Relaxed structures: Ni2GaSb

Films of Ni2GaSb with (100) faces were cut to different thicknesses. Each has the bulk's composition, and bare surfaces. Indices refer to the conventional cell of the ordered crystal (Pmn21). The in-plane lattice was held at the bulk's, and all atoms relaxed.

The (100) surface of Ni2GaSb (Pmn21), 3.6 Å film, relaxed in PBEsol (VASP):
8
Lattice="5.5405 0 0 0 5.8662 0 0 0 14.8162" pbc="T T F"
Sb 5.539 2.933 5.919
Ga 2.769 0 6.228
Ni 1.357 1.468 7.408
Ni 4.183 1.465 7.408
Ni 1.357 4.398 7.408
Ni 4.183 4.401 7.408
Ga 2.772 2.933 8.588
Sb 0.002 0 8.898

The (100) surface of Ni2GaSb (Pmn21), 5.4 Å film, relaxed in PBEsol (VASP):
12
Lattice="5.5405 0 0 0 5.8662 0 0 0 16.6323" pbc="T T F"
Sb 0.322 3.43 6.299
Ni 1.419 1.167 6.627
Ni 3.968 1.804 6.65
Ga 3.107 5.393 6.721
Sb 5.278 0.556 8.316
Ga 2.429 2.459 8.316
Ni 4.267 3.971 8.316
Ni 1.419 4.623 8.316
Ga 3.107 5.393 9.911
Ni 1.419 1.167 10.006
Ni 3.968 1.804 9.983
Sb 0.322 3.43 10.333

The (100) surface of Ni2GaSb (Pmn21), 7.3 Å film, relaxed in PBEsol (VASP):
16
Lattice="5.5405 0 0 0 5.8662 0 0 0 18.4485" pbc="T T F"
Sb 0 3.54 5.966
Ni 1.504 1.747 6.782
Ni 4.037 1.747 6.782
Ga 2.77 5.585 6.824
Ni 1.357 4.099 8.052
Ni 4.183 4.098 8.052
Sb 0 0.418 8.252
Ga 2.77 2.231 8.71
Ga 2.77 5.164 9.738
Sb 0 3.351 10.196
Ni 1.357 1.165 10.397
Ni 4.184 1.166 10.396
Ga 2.77 2.652 11.624
Ni 1.504 4.68 11.667
Ni 4.036 4.68 11.667
Sb 0 0.606 12.482
